Relaxed structures from a DFT study of interstitial Na in HfO2 (P42/nmc)

They can include metastable forms and reference structures, such as a clean host or a free molecule. Learned potentials proposed many of the starting structures, and made any amorphous part.

A periodic cell (Hf20NaO40, charge +1), relaxed in r2SCAN:
61
Lattice="3.5764 7.1528 -5.2019 3.5764 7.1528 5.2019 7.1528 -3.5764 -5.2019" pbc="T T T"
O 9.803 2.725 -8.066
O 8.028 4.498 -7.529
Hf 9.874 4.443 -6.568
Hf 6.287 4.509 -6.449
O 6.233 2.662 -5.487
O 9.868 2.702 -5.488
O 6.264 6.36 -5.548
O 13.416 9.757 -5.489
O 9.853 6.173 -5.425
O 4.516 4.45 -5.004
O 8.005 4.437 -4.951
O 8.095 0.925 -4.949
O 11.511 8.059 -4.909
O 8.236 8.036 -4.804
Hf 7.933 -0.773 -3.875
Hf 4.507 2.699 -3.916
Hf 8.049 2.682 -3.897
Hf 4.349 6.143 -3.934
Hf 8.167 6.135 -3.878
Hf 11.61 6.294 -3.898
Na 6.261 8.045 -3.906
Hf 11.624 9.837 -3.915
Hf 8.17 9.953 -3.938
O 6.251 6.068 -3.012
O 6.271 10.017 -3.007
O 2.679 2.604 -2.941
O 9.827 2.565 -2.905
O 6.271 2.796 -2.904
O 9.868 9.785 -2.865
O 6.239 -0.94 -2.811
O 9.86 6.301 -2.81
O 4.387 4.456 -2.389
O 8.135 11.636 -2.39
O 4.545 0.933 -2.317
O 7.969 0.891 -2.324
O 8.129 4.471 -2.326
O 4.574 8.039 -2.267
O 7.947 8.042 -2.266
O 11.646 8.015 -2.325
Hf 2.685 0.893 -1.539
Hf 6.241 4.492 -1.446
Hf 9.798 8.075 -1.367
Hf 6.282 11.604 -1.446
Hf 6.24 0.873 -1.165
Hf 2.658 4.431 -1.245
Hf 9.858 4.493 -1.164
Hf 6.26 8.049 -1.071
O 2.69 2.579 -0.344
O 6.26 2.761 -0.287
O 6.303 6.189 -0.297
O 6.219 9.908 -0.293
O 9.822 6.345 -0.221
O 4.43 4.493 0.198
O 8.161 4.46 0.291
O 4.548 8.041 0.332
O 7.973 8.054 0.331
O 0.71 0.905 0.398
Hf 4.439 6.242 1.286
Hf 8.064 6.225 1.304
O 6.267 6.335 2.259
O 4.401 8.004 2.888

A periodic cell (Hf20NaO40, charge -1), relaxed in r2SCAN:
61
Lattice="3.5764 7.1528 -5.2019 3.5764 7.1528 5.2019 7.1528 -3.5764 -5.2019" pbc="T T T"
O 9.892 2.802 -8.065
O 7.988 4.442 -7.541
O 8.083 1.216 -7.338
Hf 9.852 4.47 -6.57
Hf 6.235 4.513 -6.508
O 5.947 6.387 -5.676
O 6.274 2.711 -5.465
O 9.769 2.713 -5.475
O 13.462 9.736 -5.48
O 9.919 6.208 -5.441
O 7.79 4.648 -5.061
O 4.461 4.375 -5.031
O 8.144 0.914 -4.79
O 8.274 8.009 -4.842
O 11.499 8.03 -4.75
Hf 8.101 2.93 -4.02
Hf 11.547 6.034 -4.017
Hf 4.38 6.133 -4.03
Na 6.318 7.987 -4.006
Hf 8.14 10.023 -4.022
Hf 4.501 2.671 -3.873
Hf 7.895 -0.793 -3.753
Hf 8.409 6.114 -3.774
Hf 11.628 9.794 -3.794
O 6.223 6.058 -3.069
O 6.346 9.899 -2.971
O 2.594 2.609 -2.935
O 6.328 2.757 -2.889
O 9.768 9.839 -2.862
O 6.139 -0.987 -2.798
O 9.632 2.391 -2.788
O 10.068 6.455 -2.655
O 4.363 4.412 -2.429
O 8.061 11.682 -2.443
O 4.541 0.977 -2.335
O 8.127 4.522 -2.311
O 8.03 7.887 -2.295
O 4.563 8.152 -2.289
O 7.97 0.573 -2.116
Hf 2.676 0.893 -1.594
Hf 6.21 4.508 -1.499
Hf 6.278 11.556 -1.373
Hf 9.804 8.091 -1.286
Hf 2.648 4.442 -1.223
Hf 6.312 8.025 -1.189
Hf 6.244 0.928 -1.139
Hf 9.843 4.505 -1.111
O 6.61 6.158 -0.452
O 2.817 2.583 -0.363
O 6.264 2.806 -0.278
O 6.217 9.824 -0.28
O 9.82 6.354 -0.165
O 4.458 4.616 0.155
O 4.722 7.869 0.181
O 8.273 4.395 0.338
O 8.038 8.089 0.295
O 0.698 0.953 0.379
Hf 8.018 6.198 1.223
Hf 4.17 6.339 1.39
O 6.238 6.364 2.162
O 4.372 7.94 2.854

A periodic cell (Hf20NaO40, atomic moments summing to 0.7 μB), relaxed in r2SCAN:
61
Lattice="3.5764 7.1528 -5.2019 3.5764 7.1528 5.2019 7.1528 -3.5764 -5.2019" pbc="T T T"
O 9.883 2.805 -8.08
O 7.983 4.444 -7.544
O 8.09 1.155 -7.382
Hf 9.855 4.466 -6.622
Hf 6.249 4.492 -6.474
O 5.99 6.373 -5.653
O 6.291 2.676 -5.462
O 9.789 2.756 -5.463
O 13.472 9.736 -5.495
O 9.903 6.159 -5.413
O 4.479 4.362 -5.034
O 7.831 4.589 -5.019
O 8.173 0.906 -4.824
O 8.274 8.004 -4.818
O 11.479 8.046 -4.788
Hf 8.062 2.847 -4.004
Hf 4.385 6.112 -4.032
Hf 11.593 6.135 -4.006
Na 6.301 8.003 -3.98
Hf 8.146 10.003 -4.024
Hf 4.5 2.67 -3.854
Hf 7.904 -0.789 -3.762
Hf 8.338 6.135 -3.771
Hf 11.614 9.805 -3.808
O 6.232 6.049 -3.065
O 6.342 9.931 -2.974
O 2.604 2.623 -2.925
O 6.315 2.753 -2.887
O 9.776 9.807 -2.855
O 6.145 -0.964 -2.793
O 9.695 2.425 -2.849
O 10.03 6.421 -2.697
O 4.374 4.427 -2.424
O 8.096 11.677 -2.44
O 4.524 0.98 -2.312
O 8.152 4.503 -2.318
O 7.998 7.885 -2.277
O 4.569 8.16 -2.29
O 7.969 0.642 -2.163
Hf 2.645 0.893 -1.581
Hf 6.229 4.502 -1.494
Hf 6.288 11.569 -1.41
Hf 9.798 8.079 -1.322
Hf 2.656 4.455 -1.217
Hf 6.293 8.038 -1.152
Hf 6.236 0.897 -1.133
Hf 9.847 4.507 -1.091
O 2.823 2.586 -0.361
O 6.541 6.167 -0.418
O 6.254 2.794 -0.283
O 6.186 9.857 -0.282
O 9.821 6.365 -0.163
O 4.459 4.597 0.156
O 4.663 7.924 0.233
O 8.249 4.41 0.33
O 8.008 8.095 0.305
O 0.716 0.951 0.369
Hf 8.019 6.217 1.228
Hf 4.27 6.289 1.374
O 6.244 6.379 2.179
O 4.344 7.947 2.834

A periodic cell (Hf48NaO96, charge +1), relaxed in r2SCAN:
145
Lattice="0 -7.1528 10.4038 7.1528 -10.7293 0 7.1528 10.7293 0" pbc="T T T"
O 8.055 8.019 0.249
O 4.445 -6.263 0.279
O 8.057 -6.232 0.258
O 4.461 -2.709 0.251
O 8.073 -2.679 0.303
O 11.599 -2.677 0.302
O 8.021 0.894 0.288
O 11.649 0.894 0.288
O 4.463 4.501 0.256
O 8.071 4.465 0.279
O 7.88 -9.831 0.377
O 4.639 0.894 0.378
Hf 7.934 -7.937 1.31
Hf 4.474 -4.495 1.295
Hf 8.046 -4.448 1.304
Hf 11.625 -4.446 1.304
Hf 0.783 -1.004 1.3
Hf 4.584 -1.003 1.306
Hf 8.075 -0.889 1.302
Hf 11.595 -0.888 1.304
Na 2.683 0.895 1.288
Hf 8.071 2.679 1.296
Hf 11.597 2.68 1.294
Hf 4.58 2.794 1.302
Hf 8.042 6.235 1.293
O 9.836 -7.898 2.23
O 2.681 -1.047 2.219
O 6.216 -8.045 2.348
O 6.259 -4.475 2.31
O 9.835 -4.517 2.315
O 2.681 -4.421 2.289
O 9.835 -0.89 2.332
O 13.371 -0.89 2.348
O 6.298 2.682 2.346
O 9.835 2.674 2.311
O 6.259 6.255 2.31
O 6.301 -0.893 2.35
O 8.12 -9.831 2.946
O 8.006 -6.273 2.884
O 4.455 -6.236 2.875
O 0.85 -2.67 2.868
O 4.514 -2.671 2.87
O 8.061 -2.708 2.893
O 11.61 -2.706 2.893
O 4.397 0.891 2.946
O 8.046 0.894 2.89
O 11.623 0.893 2.89
O 4.513 4.457 2.882
O 8.061 4.491 2.874
Hf 9.836 -6.257 3.845
Hf 2.681 -2.676 3.831
Hf 6.272 -9.838 3.893
Hf 2.681 -6.253 3.909
Hf 6.229 -6.258 3.924
Hf 6.277 -2.676 3.927
Hf 9.835 -2.693 3.919
Hf 13.394 -2.677 3.926
Hf 6.244 0.892 3.893
Hf 9.834 0.89 3.904
Hf 6.287 4.471 3.923
Hf 2.682 0.906 4.105
O 6.28 -11.607 4.925
O 6.263 -8.061 4.932
O 9.836 -7.992 4.942
O 2.681 -4.458 4.873
O 6.244 -4.469 4.92
O 9.835 -4.479 4.913
O 13.427 -4.47 4.92
O 2.682 -0.933 4.932
O 6.237 -0.878 4.926
O 9.835 -0.904 4.926
O 6.254 2.668 4.931
O 9.835 2.681 4.892
O 4.474 -9.844 5.475
O 8.099 -9.827 5.546
O 4.48 -6.263 5.474
O 8.016 -6.25 5.492
O 11.654 -6.25 5.492
O 0.873 -2.679 5.472
O 4.491 -2.679 5.472
O 8.033 -2.682 5.488
O 11.637 -2.682 5.488
O 4.418 0.903 5.546
O 8.044 0.885 5.474
O 8.037 4.466 5.474
Hf 8.048 -11.642 6.518
Hf 4.498 -8.065 6.481
Hf 8.041 -8.014 6.535
Hf 11.629 -8.013 6.534
Hf 0.864 -4.457 6.473
Hf 4.501 -4.457 6.473
Hf 8.049 -4.474 6.506
Hf 11.621 -4.474 6.507
Hf 4.469 -0.913 6.519
Hf 8.06 -0.892 6.501
Hf 11.611 -0.892 6.5
Hf 8.02 2.665 6.48
O 2.682 -4.515 7.449
O 6.251 -11.627 7.521
O 9.835 -11.641 7.527
O 6.262 -8.068 7.535
O 2.682 -7.994 7.457
O 9.835 -8.037 7.539
O 9.835 -4.488 7.518
O 6.27 -4.442 7.522
O 13.4 -4.443 7.522
O 6.266 -0.897 7.521
O 9.835 -0.875 7.514
O 6.256 2.661 7.534
O 8.056 -13.426 8.073
O 8.052 -9.854 8.116
O 4.459 -9.812 8.07
O 0.845 -6.252 8.067
O 4.52 -6.254 8.067
O 8.035 -6.267 8.101
O 11.635 -6.268 8.101
O 4.461 -2.696 8.072
O 8.062 -2.669 8.084
O 11.609 -2.67 8.084
O 4.465 0.877 8.116
O 8.059 0.917 8.069
Hf 2.683 -6.254 8.887
Hf 6.252 -13.397 9.07
Hf 6.254 -9.851 9.078
Hf 2.682 -9.809 9.108
Hf 9.835 -9.844 9.122
Hf 9.835 -6.263 9.087
Hf 2.682 -2.7 9.111
Hf 6.266 -2.667 9.069
Hf 9.836 -2.674 9.112
Hf 6.263 0.878 9.077
Hf 6.251 -6.261 9.168
Hf 13.42 -6.259 9.168
O 6.251 -15.156 10.133
O 6.257 -11.626 10.116
O 9.836 -11.634 10.114
O 6.265 -8.09 10.139
O 13.407 -8.088 10.137
O 2.679 -7.959 10.053
O 9.834 -8.033 10.138
O 2.688 -4.552 10.055
O 9.836 -4.485 10.12
O 6.265 -4.428 10.13
O 6.262 -0.896 10.115
O 9.834 -0.884 10.097

A periodic cell (Hf48NaO96, charge -1), relaxed in r2SCAN:
145
Lattice="0 -7.1528 10.4038 7.1528 -10.7293 0 7.1528 10.7293 0" pbc="T T T"
O 4.22 -2.755 0.099
O 8.36 -2.729 0.198
O 4.391 -6.181 0.256
O 8.16 -6.202 0.279
O 11.67 -2.708 0.298
O 4.649 0.766 0.348
O 8.079 0.797 0.305
O 11.696 0.939 0.288
O 4.445 4.354 0.26
O 8.011 4.379 0.279
O 7.893 7.963 0.26
O 7.802 -9.827 0.399
Hf 11.609 -4.527 1.228
Na 2.714 0.742 1.24
Hf 7.997 -7.93 1.282
Hf 4.645 -4.384 1.319
Hf 7.956 -4.374 1.29
Hf 4.759 -1.201 1.306
Hf 7.978 -1.059 1.281
Hf 0.802 -1.042 1.261
Hf 11.565 -0.881 1.257
Hf 4.617 2.645 1.318
Hf 8.114 2.573 1.29
Hf 11.643 2.766 1.265
Hf 8.096 6.165 1.269
O 2.751 -1.213 2.104
O 9.85 -8.053 2.246
O 9.799 -4.587 2.241
O 2.752 -4.45 2.223
O 6.254 -8.164 2.304
O 13.366 -0.962 2.312
O 9.789 -0.947 2.291
O 6.327 2.708 2.333
O 9.885 2.653 2.274
O 6.259 6.197 2.272
O 6.316 -4.743 2.409
O 6.35 -0.726 2.483
O 8.158 -10.006 2.943
O 8.045 -6.461 2.939
O 4.498 -6.359 2.878
O 8.061 -2.756 2.866
O 11.596 -2.759 2.867
O 0.861 -2.709 2.857
O 4.564 -2.749 2.877
O 11.628 0.793 2.867
O 4.435 0.973 2.944
O 8.081 1.033 2.923
O 4.506 4.428 2.862
O 8.109 4.512 2.866
Hf 6.291 -9.858 3.823
Hf 9.858 -6.21 3.804
Hf 13.384 -2.653 3.849
Hf 2.682 -2.629 3.797
Hf 2.731 -6.225 3.869
Hf 9.855 -2.647 3.885
Hf 6.276 0.943 3.901
Hf 9.866 0.924 3.873
Hf 6.307 4.533 3.858
Hf 6.268 -6.258 3.962
Hf 6.307 -2.623 3.95
Hf 2.708 1.018 4.066
O 2.784 -4.437 4.833
O 2.778 -0.867 4.827
O 6.314 -11.613 4.906
O 6.27 -8.12 4.92
O 9.804 -4.46 4.878
O 6.258 -4.427 4.928
O 13.49 -4.42 4.877
O 9.825 -0.881 4.887
O 6.284 2.75 4.925
O 9.897 2.707 4.857
O 9.854 -7.916 4.952
O 6.253 -0.832 4.967
O 4.456 -9.851 5.442
O 11.611 -2.661 5.449
O 8.156 -9.799 5.527
O 4.535 -6.249 5.474
O 7.94 -6.234 5.527
O 11.684 -6.183 5.468
O 0.989 -2.641 5.452
O 4.53 -2.633 5.469
O 8.018 -2.643 5.468
O 8.036 0.93 5.473
O 4.457 0.976 5.517
O 8.091 4.512 5.454
Hf 4.469 -8.065 6.44
Hf 0.844 -4.419 6.446
Hf 4.468 -4.416 6.443
Hf 8.031 -11.606 6.487
Hf 8.012 -8.009 6.542
Hf 11.624 -7.948 6.516
Hf 8.001 -4.433 6.497
Hf 11.57 -4.439 6.493
Hf 11.57 -0.875 6.474
Hf 4.465 -0.845 6.484
Hf 7.994 -0.838 6.5
Hf 7.953 2.718 6.454
O 9.824 -11.55 7.441
O 2.636 -7.993 7.403
O 2.66 -4.511 7.43
O 6.226 -11.625 7.502
O 6.225 -8.041 7.529
O 9.832 -8.034 7.512
O 6.236 -4.484 7.522
O 9.799 -4.472 7.489
O 13.37 -4.308 7.454
O 6.235 -0.945 7.531
O 9.796 -0.833 7.463
O 6.233 2.755 7.526
O 4.435 -9.803 8.016
O 0.785 -6.17 8.035
O 7.966 0.906 8.036
O 8.062 -13.383 8.068
O 8.004 -9.832 8.094
O 4.464 -6.277 8.058
O 8.027 -6.29 8.118
O 11.621 -6.196 8.081
O 4.429 -2.741 8.053
O 8.02 -2.713 8.063
O 11.548 -2.629 8.059
O 4.503 0.891 8.062
Hf 2.614 -6.288 8.842
Hf 6.215 -13.4 8.991
Hf 2.62 -9.838 9.044
Hf 6.208 -9.881 9.085
Hf 9.854 -9.87 9.054
Hf 6.205 -6.306 9.121
Hf 9.822 -6.287 9.091
Hf 2.679 -2.765 9.132
Hf 6.226 -2.748 9.074
Hf 9.778 -2.695 9.115
Hf 6.223 0.819 9.135
Hf 13.389 -6.278 9.203
O 10.057 -11.679 9.989
O 2.381 -7.98 9.954
O 9.554 -0.906 9.994
O 6.249 -15.096 10.094
O 6.298 -11.659 10.119
O 6.327 -8.124 10.123
O 13.375 -8.089 10.108
O 10.008 -8.041 10.067
O 2.617 -4.628 10.058
O 6.254 -4.527 10.122
O 9.828 -4.498 10.106
O 6.17 -0.991 10.091

A periodic cell (Hf48NaO96, atomic moments summing to 0.7 μB), relaxed in r2SCAN:
145
Lattice="0 -7.1528 10.4038 7.1528 -10.7293 0 7.1528 10.7293 0" pbc="T T T"
O 4.26 -2.733 0.154
O 4.424 -6.213 0.271
O 8.078 -6.235 0.265
O 8.246 -2.723 0.279
O 11.604 -2.701 0.312
O 8.028 0.844 0.307
O 11.669 0.909 0.304
O 4.434 4.405 0.274
O 8.011 4.408 0.286
O 7.945 7.973 0.257
O 7.796 -9.833 0.42
O 4.645 0.807 0.358
Hf 7.964 -7.953 1.306
Hf 8.026 -4.452 1.309
Hf 11.617 -4.505 1.269
Hf 4.541 -4.435 1.315
Hf 4.702 -1.128 1.333
Hf 0.784 -1.043 1.289
Hf 8.036 -0.978 1.289
Hf 11.574 -0.895 1.295
Na 2.697 0.776 1.26
Hf 8.085 2.616 1.313
Hf 4.583 2.693 1.321
Hf 11.618 2.723 1.286
Hf 8.059 6.181 1.285
O 2.711 -1.167 2.157
O 6.234 -8.084 2.343
O 9.832 -8.008 2.256
O 6.288 -4.644 2.342
O 9.825 -4.545 2.297
O 2.701 -4.415 2.268
O 9.8 -0.91 2.33
O 13.356 -0.926 2.344
O 6.297 2.701 2.345
O 9.859 2.694 2.295
O 6.244 6.22 2.3
O 6.356 -0.748 2.461
O 4.466 -6.277 2.878
O 8.038 -6.347 2.906
O 0.837 -2.683 2.871
O 4.558 -2.719 2.88
O 8.036 -2.736 2.876
O 11.593 -2.713 2.891
O 4.409 0.933 2.949
O 11.619 0.864 2.88
O 8.072 1.023 2.923
O 4.495 4.437 2.887
O 8.076 4.514 2.88
O 8.129 -9.921 2.958
Hf 9.842 -6.218 3.849
Hf 2.669 -2.634 3.809
Hf 6.269 -9.832 3.87
Hf 2.701 -6.217 3.895
Hf 6.243 -6.239 3.93
Hf 9.83 -2.654 3.904
Hf 13.378 -2.645 3.899
Hf 6.256 0.934 3.9
Hf 9.849 0.931 3.904
Hf 6.285 4.521 3.897
Hf 6.293 -2.618 3.975
Hf 2.688 0.988 4.09
O 6.302 -11.598 4.929
O 6.273 -8.073 4.93
O 2.762 -4.426 4.861
O 6.273 -4.431 4.92
O 9.818 -4.45 4.906
O 13.457 -4.431 4.908
O 2.727 -0.884 4.878
O 9.84 -0.878 4.915
O 6.275 2.729 4.942
O 9.899 2.719 4.876
O 9.851 -7.939 4.965
O 6.261 -0.825 4.977
O 4.474 -9.833 5.461
O 4.531 -6.232 5.477
O 7.991 -6.228 5.512
O 11.669 -6.199 5.497
O 11.625 -2.659 5.477
O 0.934 -2.65 5.465
O 4.533 -2.63 5.48
O 8.033 -2.64 5.487
O 8.068 0.931 5.484
O 4.437 0.957 5.542
O 8.073 4.508 5.474
O 8.133 -9.798 5.553
Hf 8.031 -11.611 6.508
Hf 4.467 -8.039 6.454
Hf 8.018 -7.991 6.548
Hf 11.612 -7.964 6.539
Hf 0.831 -4.422 6.476
Hf 4.467 -4.414 6.457
Hf 8.01 -4.437 6.505
Hf 11.583 -4.436 6.514
Hf 4.453 -0.856 6.518
Hf 11.57 -0.868 6.489
Hf 8.011 -0.84 6.519
Hf 7.96 2.711 6.477
O 2.64 -7.968 7.421
O 2.657 -4.504 7.449
O 6.222 -11.608 7.521
O 9.816 -11.594 7.492
O 6.231 -8.061 7.542
O 9.824 -8.018 7.541
O 9.803 -4.475 7.515
O 6.241 -4.44 7.519
O 13.368 -4.338 7.497
O 6.234 -0.914 7.545
O 9.805 -0.846 7.505
O 6.228 2.704 7.549
O 4.416 -9.793 8.033
O 8.043 -13.397 8.079
O 8.02 -9.84 8.12
O 4.484 -6.271 8.068
O 8.012 -6.276 8.118
O 0.787 -6.192 8.066
O 11.621 -6.222 8.108
O 4.427 -2.718 8.074
O 8.027 -2.681 8.083
O 11.563 -2.638 8.083
O 4.462 0.881 8.107
O 7.99 0.907 8.06
Hf 2.632 -6.28 8.854
Hf 6.202 -9.868 9.037
Hf 6.218 -13.391 9.053
Hf 9.825 -9.869 9.122
Hf 2.63 -9.836 9.096
Hf 9.815 -6.276 9.091
Hf 2.666 -2.754 9.125
Hf 6.232 -2.724 9.08
Hf 9.79 -2.693 9.12
Hf 6.228 0.837 9.115
Hf 6.211 -6.305 9.165
Hf 13.388 -6.28 9.217
O 2.441 -7.966 9.989
O 6.226 -15.128 10.119
O 9.924 -11.682 10.073
O 6.268 -11.601 10.13
O 13.372 -8.103 10.139
O 9.896 -8.033 10.123
O 2.629 -4.608 10.068
O 6.238 -4.493 10.125
O 9.83 -4.495 10.123
O 6.183 -0.954 10.114
O 9.661 -0.915 10.068
O 6.31 -8.146 10.153

A periodic cell (Hf20NaO40, atomic moments summing to 0.7 μB), relaxed in r2SCAN:
61
Lattice="3.5764 7.1528 -5.2019 3.5764 7.1528 5.2019 7.1528 -3.5764 -5.2019" pbc="T T T"
O 9.889 2.617 -8.107
O 8.067 4.239 -7.287
Hf 9.856 4.539 -6.316
O 9.887 2.601 -5.469
O 6.392 2.763 -5.459
O 9.908 6.451 -5.476
O 6.321 6.084 -5.413
O 13.478 10.025 -5.435
O 8.217 0.733 -5.132
O 4.394 4.458 -5.071
O 11.612 8.344 -5.079
O 8.039 7.965 -4.993
O 8.368 4.462 -4.676
Hf 8.105 2.51 -4.071
Hf 11.565 6.59 -4.086
Hf 8.054 9.836 -4.128
Hf 4.782 2.826 -3.86
Hf 4.483 6.268 -3.92
Hf 7.905 -0.89 -3.825
Hf 8.139 6.232 -3.79
Hf 11.629 9.996 -3.763
O 2.722 3.088 -3.24
O 6.265 9.652 -3.177
O 6.275 6.427 -2.918
O 9.742 9.992 -2.928
O 6.136 -0.995 -2.75
O 9.738 2.822 -2.81
O 6.513 2.935 -2.81
O 9.994 6.303 -2.809
O 8.089 0.834 -2.476
O 4.43 1.08 -2.473
O 4.62 4.552 -2.435
O 8.187 8.059 -2.425
O 11.56 8.195 -2.441
O 7.895 11.738 -2.441
O 4.399 8.069 -2.339
O 8.117 4.913 -2.052
Hf 6.327 8.157 -1.599
Hf 2.722 4.448 -1.508
Hf 9.715 11.624 -1.483
Hf 6.264 1.014 -1.437
Hf 10.014 4.548 -1.414
Hf 6.211 11.81 -1.251
Hf 6.309 4.624 -1.199
Hf 9.863 8.047 -1.247
Hf 2.774 0.737 -1.125
O 3.013 2.675 -0.614
O 5.899 9.891 -0.578
O 6.109 2.724 -0.37
O 6.14 6.512 -0.284
O 9.808 6.239 -0.181
O 8.002 8.237 0.104
O 4.558 4.545 0.209
O 1.069 0.955 0.253
O 4.182 8.141 0.448
O 7.794 4.583 0.472
Hf 8.138 6.429 1.213
Hf 4.351 6.244 1.261
Na 6.18 8.228 1.251
O 6.359 6.202 2.341
O 4.665 7.984 2.907

A periodic cell (Hf20NaO40, charge +1), relaxed in HSE06:
61
Lattice="3.5764 7.1528 -5.2019 3.5764 7.1528 5.2019 7.1528 -3.5764 -5.2019" pbc="T T T"
O 9.805 2.729 -8.051
O 8.026 4.496 -7.55
Hf 9.872 4.442 -6.563
Hf 6.289 4.508 -6.444
O 6.233 2.66 -5.469
O 9.867 2.702 -5.469
O 6.261 6.359 -5.53
O 13.417 9.758 -5.468
O 9.853 6.172 -5.406
O 8.098 0.922 -4.963
O 8.004 4.44 -4.966
O 4.515 4.45 -5.02
O 11.514 8.057 -4.928
O 8.236 8.035 -4.828
Hf 7.936 -0.777 -3.878
Hf 4.507 2.695 -3.915
Hf 8.049 2.683 -3.9
Hf 4.355 6.147 -3.936
Hf 8.161 6.14 -3.879
Hf 11.611 6.293 -3.899
Na 6.262 8.045 -3.907
Hf 11.623 9.835 -3.919
Hf 8.165 9.945 -3.942
O 6.25 6.069 -2.986
O 6.271 10.018 -2.98
O 2.678 2.605 -2.921
O 9.827 2.568 -2.886
O 6.272 2.792 -2.885
O 6.241 -0.941 -2.792
O 9.857 6.301 -2.793
O 9.864 9.786 -2.848
O 4.385 4.456 -2.408
O 8.137 11.635 -2.41
O 4.545 0.931 -2.334
O 7.971 0.89 -2.345
O 8.13 4.47 -2.347
O 4.572 8.043 -2.286
O 7.948 8.04 -2.284
O 11.647 8.017 -2.346
Hf 2.687 0.894 -1.533
Hf 6.241 4.488 -1.445
Hf 9.8 8.073 -1.363
Hf 6.282 11.608 -1.442
Hf 6.241 0.874 -1.164
Hf 2.657 4.433 -1.245
Hf 9.856 4.492 -1.166
Hf 6.26 8.047 -1.075
O 2.691 2.582 -0.325
O 6.259 2.762 -0.266
O 6.301 6.187 -0.28
O 6.222 9.908 -0.278
O 9.822 6.345 -0.202
O 4.43 4.491 0.183
O 8.158 4.461 0.273
O 4.551 8.042 0.312
O 7.971 8.055 0.31
O 0.711 0.905 0.374
Hf 4.437 6.248 1.283
Hf 8.063 6.228 1.301
O 6.266 6.334 2.279
O 4.403 8.005 2.871

A periodic cell (Hf20NaO40, net moment 1 μB), relaxed in HSE06:
61
Lattice="3.5764 7.1528 -5.2019 3.5764 7.1528 5.2019 7.1528 -3.5764 -5.2019" pbc="T T T"
O 9.884 2.803 -8.07
O 7.983 4.446 -7.567
Hf 9.856 4.464 -6.63
Hf 6.248 4.49 -6.477
O 5.995 6.369 -5.634
O 9.79 2.753 -5.455
O 13.465 9.734 -5.48
O 6.291 2.679 -5.439
O 9.905 6.162 -5.41
O 4.479 4.363 -5.049
O 7.842 4.588 -5.037
O 8.174 0.908 -4.842
O 8.268 8.005 -4.832
O 11.48 8.043 -4.809
Hf 8.068 2.85 -4.001
Hf 4.387 6.111 -4.033
Hf 11.592 6.131 -4.004
Na 6.308 7.996 -3.974
Hf 8.146 10.004 -4.023
Hf 4.499 2.67 -3.853
Hf 7.908 -0.786 -3.763
Hf 8.344 6.13 -3.772
Hf 11.613 9.805 -3.811
O 6.235 6.048 -3.051
O 6.342 9.925 -2.957
O 2.602 2.626 -2.907
O 6.315 2.752 -2.868
O 6.149 -0.96 -2.78
O 9.701 2.439 -2.836
O 9.774 9.807 -2.839
O 10.032 6.412 -2.68
O 8.095 11.679 -2.454
O 4.369 4.424 -2.438
O 4.519 0.98 -2.33
O 8.145 4.497 -2.325
O 8.001 7.889 -2.294
O 4.57 8.154 -2.311
O 7.97 0.655 -2.18
O 11.665 8.301 -2.201
Hf 2.645 0.891 -1.574
Hf 6.221 4.507 -1.49
Hf 6.287 11.565 -1.41
Hf 9.8 8.084 -1.32
Hf 2.652 4.449 -1.216
Hf 6.296 8.042 -1.153
Hf 6.234 0.903 -1.139
Hf 9.852 4.507 -1.09
O 6.529 6.172 -0.4
O 2.824 2.586 -0.34
O 6.254 2.796 -0.265
O 6.185 9.854 -0.261
O 9.819 6.367 -0.147
O 4.456 4.595 0.141
O 4.65 7.924 0.22
O 8.242 4.413 0.312
O 8.004 8.096 0.292
O 0.727 0.951 0.353
Hf 8.018 6.217 1.23
Hf 4.272 6.287 1.372
O 6.242 6.378 2.194
O 4.351 7.947 2.824

A periodic cell (Hf20NaO40, charge -1), relaxed in HSE06:
61
Lattice="3.5764 7.1528 -5.2019 3.5764 7.1528 5.2019 7.1528 -3.5764 -5.2019" pbc="T T T"
O 9.891 2.803 -8.056
O 7.986 4.443 -7.561
O 8.08 1.209 -7.356
Hf 9.851 4.47 -6.577
Hf 6.231 4.513 -6.511
O 5.952 6.384 -5.656
O 9.767 2.706 -5.472
O 13.46 9.735 -5.468
O 6.276 2.715 -5.444
O 9.92 6.215 -5.44
O 7.808 4.649 -5.076
O 4.462 4.376 -5.045
O 8.269 8.01 -4.853
O 8.145 0.912 -4.807
O 11.503 8.028 -4.772
Hf 8.104 2.933 -4.017
Hf 11.548 6.03 -4.016
Hf 4.38 6.132 -4.029
Na 6.324 7.982 -4
Hf 8.14 10.026 -4.019
Hf 4.502 2.673 -3.871
Hf 7.898 -0.795 -3.753
Hf 8.414 6.112 -3.774
Hf 11.626 9.794 -3.797
O 6.226 6.058 -3.057
O 6.348 9.894 -2.953
O 2.59 2.618 -2.914
O 6.33 2.752 -2.869
O 6.139 -0.983 -2.786
O 9.632 2.405 -2.776
O 9.766 9.838 -2.844
O 10.07 6.441 -2.645
O 8.056 11.686 -2.456
O 4.538 0.982 -2.351
O 4.361 4.409 -2.443
O 8.12 4.521 -2.317
O 8.035 7.887 -2.31
O 4.563 8.145 -2.308
O 7.972 0.579 -2.131
Hf 2.678 0.89 -1.587
Hf 6.203 4.513 -1.497
Hf 6.274 11.55 -1.37
Hf 9.805 8.092 -1.285
Hf 2.645 4.432 -1.226
Hf 6.317 8.029 -1.192
Hf 6.244 0.938 -1.145
Hf 9.846 4.504 -1.111
O 6.602 6.164 -0.438
O 2.818 2.582 -0.339
O 6.263 2.81 -0.26
O 6.216 9.819 -0.258
O 9.819 6.354 -0.151
O 4.457 4.615 0.139
O 4.706 7.868 0.168
O 8.266 4.397 0.32
O 8.037 8.091 0.283
O 0.708 0.953 0.362
Hf 8.016 6.198 1.224
Hf 4.165 6.338 1.388
O 6.236 6.366 2.177
O 4.381 7.939 2.846
